Relaxed structures: Zr2Ta3C5

Biaxial strain was applied to Zr2Ta3C5 in the (0001) plane. Positive strain is tensile. Indices refer to the conventional cell of the ordered crystal (R-3m). On the cubic axes of the simpler crystal in which Zr and Ta aren't told apart, (0001) is of the type {111}. The atoms and the rest of the lattice relaxed, so that the only stress is the imposed one.

Zr2Ta3C5 (R-3m), -1.2% biaxial strain in the (0001) plane, relaxed in PBEsol (VASP):
{"group": "R-3m", "cell": {"a": 3.162, "c": 39.594}, "sites": [["C", "3b", 0, 0, 0.5], ["C", "6c", 0, 0, 0.0962], ["C", "6c", 0, 0, 0.3011], ["Ta", "3a", 0, 0, 0], ["Ta", "6c", 0, 0, 0.3979], ["Zr", "6c", 0, 0, 0.2013]]}

Zr2Ta3C5 (R-3m), -2.4% biaxial strain in the (0001) plane, relaxed in PBEsol (VASP):
{"group": "R-3m", "cell": {"a": 3.124, "c": 39.917}, "sites": [["C", "3b", 0, 0, 0.5], ["C", "6c", 0, 0, 0.0962], ["C", "6c", 0, 0, 0.3011], ["Ta", "3a", 0, 0, 0], ["Ta", "6c", 0, 0, 0.398], ["Zr", "6c", 0, 0, 0.2012]]}

Zr2Ta3C5 (R-3m), -3.6% biaxial strain in the (0001) plane, relaxed in PBEsol (VASP):
{"group": "R-3m", "cell": {"a": 3.085, "c": 40.253}, "sites": [["C", "3b", 0, 0, 0.5], ["C", "6c", 0, 0, 0.0962], ["C", "6c", 0, 0, 0.301], ["Ta", "3a", 0, 0, 0], ["Ta", "6c", 0, 0, 0.398], ["Zr", "6c", 0, 0, 0.2012]]}

Zr2Ta3C5 (R-3m), -3.6% biaxial strain in the (0001) plane, other dimensions held, relaxed in PBEsol (VASP):
{"group": "R-3m", "cell": {"a": 3.085, "c": 39.281}, "sites": [["C", "3b", 0, 0, 0.5], ["C", "6c", 0, 0, 0.0964], ["C", "6c", 0, 0, 0.301], ["Ta", "3a", 0, 0, 0], ["Ta", "6c", 0, 0, 0.3981], ["Zr", "6c", 0, 0, 0.2012]]}
